Relaxed structures: Hf2GaN

One point defect at a time was put into Hf2GaN: Ga vacancy; Ga-on-Hf antisite (site 1 of 2). The perfect cell has 28 atoms. Its lattice was held, and the atoms relaxed.

Hf2GaN (R3m), relaxed in r2SCAN+SOC:
{"group": "R3m", "cell": {"a": 3.19, "c": 20.972}, "sites": [["Ga", "3a", 0, 0, 0.439], ["Hf", "3a", 0, 0, 0.0002], ["Hf", "3a", 0, 0, 0.2123], ["N", "3a", 0, 0, 0.6078]]}

A neutral Ga vacancy in Hf2GaN (R3m), 28-atom cell, relaxed in r2SCAN:
{"group": "R3", "cell": {"a": 8.446, "c": 20.984}, "sites": [["Ga", "9b", 0.0489, 0.2409, 0.677], ["Ga", "9b", 0.139, 0.7107, 0.0105], ["Hf", "3a", 0, 0, 0.5708], ["Hf", "3a", 0, 0, 0.7845], ["Hf", "9b", 0.0456, 0.2375, 0.4503], ["Hf", "9b", 0.0464, 0.2361, 0.238], ["Hf", "9b", 0.14, 0.7151, 0.7836], ["Hf", "9b", 0.1454, 0.7146, 0.5724], ["N", "3a", 0, 0, 0.1762], ["N", "9b", 0.0486, 0.2398, 0.8457], ["N", "9b", 0.1393, 0.7119, 0.1803]]}

A neutral Ga vacancy in Hf2GaN (R3m), 28-atom cell, relaxed in PBEsol:
{"group": "R3", "cell": {"a": 8.394, "c": 20.875}, "sites": [["Ga", "9b", 0.0452, 0.8089, 0.9417], ["Ga", "9b", 0.1405, 0.4288, 0.2751], ["Hf", "3a", 0, 0, 0.5005], ["Hf", "3a", 0, 0, 0.7148], ["Hf", "9b", 0.0481, 0.8107, 0.3798], ["Hf", "9b", 0.0488, 0.807, 0.1689], ["Hf", "9b", 0.1419, 0.4292, 0.5014], ["Hf", "9b", 0.144, 0.4308, 0.7149], ["N", "3a", 0, 0, 0.1101], ["N", "9b", 0.0451, 0.8058, 0.7728], ["N", "9b", 0.1425, 0.4273, 0.1067]]}

A neutral Ga-on-Hf antisite (site 1 of 2) in Hf2GaN (R3m), 28-atom cell, relaxed in r2SCAN:
{"group": "R3", "cell": {"a": 8.446, "c": 20.984}, "sites": [["Ga", "3a", 0, 0, 0.0522], ["Ga", "3a", 0, 0, 0.4356], ["Ga", "9b", 0.0423, 0.4292, 0.7733], ["Ga", "9b", 0.139, 0.7026, 0.4375], ["Hf", "3a", 0, 0, 0.2072], ["Hf", "9b", 0.0452, 0.2303, 0.8801], ["Hf", "9b", 0.0531, 0.2431, 0.6634], ["Hf", "9b", 0.1396, 0.715, 0.9973], ["Hf", "9b", 0.1475, 0.7174, 0.2099], ["N", "3a", 0, 0, 0.6062], ["N", "9b", 0.0451, 0.2365, 0.2724], ["N", "9b", 0.1359, 0.7151, 0.6043]]}

A neutral Ga-on-Hf antisite (site 1 of 2) in Hf2GaN (R3m), 28-atom cell, relaxed in PBEsol:
{"group": "R3", "cell": {"a": 8.394, "c": 20.875}, "sites": [["Ga", "3a", 0, 0, 0.5641], ["Ga", "3a", 0, 0, 0.9542], ["Ga", "9b", 0.0366, 0.804, 0.2289], ["Ga", "9b", 0.101, 0.381, 0.5596], ["Hf", "3a", 0, 0, 0.7914], ["Hf", "9b", 0.0488, 0.8064, 0.6694], ["Hf", "9b", 0.0506, 0.8143, 0.456], ["Hf", "9b", 0.1425, 0.4234, 0.0029], ["Hf", "9b", 0.1476, 0.4355, 0.7864], ["N", "3a", 0, 0, 0.3938], ["N", "9b", 0.0484, 0.8042, 0.0624], ["N", "9b", 0.142, 0.4298, 0.3947]]}

A neutral Ga-on-Hf antisite (site 1 of 2) in Hf2GaN (R3m), 28-atom cell, relaxed in r2SCAN+SOC:
{"group": "R3", "cell": {"a": 8.44, "c": 20.972}, "sites": [["Ga", "3a", 0, 0, 0.5644], ["Ga", "3a", 0, 0, 0.9477], ["Ga", "9b", 0.0359, 0.8056, 0.2292], ["Ga", "9b", 0.0958, 0.3755, 0.5601], ["Hf", "3a", 0, 0, 0.7929], ["Hf", "9b", 0.0483, 0.8062, 0.6694], ["Hf", "9b", 0.0507, 0.8141, 0.4567], ["Hf", "9b", 0.1433, 0.4236, 0.0032], ["Hf", "9b", 0.1482, 0.4363, 0.7865], ["N", "3a", 0, 0, 0.3938], ["N", "9b", 0.0485, 0.8026, 0.0624], ["N", "9b", 0.1419, 0.4301, 0.3943]]}
